Au5Al (P-62m)

Au5Al was modelled from Cu5Al (P-62m) by replacing Cu by Au.

Method
We optimised the atoms and lattice with plane-wave r2SCAN in our DFT code, keeping the symmetry. For comparison we relaxed it with PBEsol (our DFT code).

Computing times, on virtual CPUs of a shared AMD EPYC server
Method | k-points | One run
r2SCAN (our DFT code) | 9×9×8 | 60 s on 1 CPU
PBEsol (our DFT code) | 9×9×8 | 42 s on 1 CPU
r2SCAN+SOC (our DFT code) | 9×9×8 | 89 s on 2 CPUs
HSE06 (our DFT code) | 7×7×7 | 71 s on 6 CPUs
HSE12s (our DFT code) | 7×7×7 | 72 s on 6 CPUs
One run is the wall time to compute the 6-atom cell from scratch, at fixed geometry with those k-points, plus any analysis of its bands, orbitals and charges, which differs between methods.

The plasma energy is the unscreened one, from the bands' slopes on the Fermi surface, which was sampled on a fine grid of its own, and not on the k-mesh. It is not the plasmon's energy, which is shifted by transitions between bands. Among metals that have been measured, Drude fits to optical data mostly come within 10% of such values for simple and noble metals. They are up to about 40% lower for transition metals and their compounds, and lower still for strongly correlated ones. The mean over directions is a root mean square. Spin-orbit coupling can matter with Au: in tests on metals with 5d elements, it lowered the plasma energy by 5% typically and 17% at most. The resistivity is only the part that phonons cause in a perfect, ordered crystal, by the Boltzmann equation with harmonic phonons and no thermal expansion. In tests, half of 74 compounds measured 1.1 to 2 times r2SCAN's value, or 1.2 to 2.1 times PBEsol's, in part from their defects. A quarter measured more, carbides often several times as much, and a few about a third less than was computed. Spin-orbit coupling is left out, and can matter with Au: in tests with Ta, W, Re, Ir and Pt, leaving it out put the resistivity 4 to 36% low. The mean over directions is the inverse of the mean conductivity, and is near a polycrystal's value.

Properties
Formation energy (eV/atom): r2SCAN gives −0.137, PBEsol gives −0.173
Volume per atom (Å³): r2SCAN gives 17.02, PBEsol gives 16.62
Resistivity from phonons at 300 K (mean over directions), in μΩ cm: PBEsol gives 9.9
Drude plasma energy (mean over directions), in eV: r2SCAN gives 7.63, PBEsol gives 7.44

It has no band gap in r2SCAN. It has none in HSE06 or HSE12s either. mBEEF in the program VASP has no result, as its relaxation didn't settle in 14 steps.

Stability
At 0 K, r2SCAN finds an imaginary vibration in a supercell of 162 atoms, which may only come from too few k-points, though PBEsol finds no imaginary vibration in a supercell of 72 atoms.

Structure
The crystal is hexagonal, P-62m (No. 189), with a = 5.032 Å, c = 4.658 Å. Its sites are Al 1a (0, 0, 0); Au 2c (1/3, 2/3, 0), 3g (0, 0.6786, 1/2).